Relaxed structures: Fe3Ir4

In Fe3Ir4, every Fe atom was replaced by Mn, Co or Ni. Each began in the structure of Fe3Ir4, and the atoms and the lattice relaxed within its symmetry.

Ni3Ir4 (I4/mmm), relaxed in PBEsol (VASP):
{"group": "I4/mmm", "cell": {"a": 2.679, "c": 24.555}, "sites": [["Ir", "4e", 0, 0, 0.1484], ["Ir", "4e", 0, 0, 0.4279], ["Ni", "2a", 0, 0, 0], ["Ni", "4e", 0, 0, 0.2816]]}
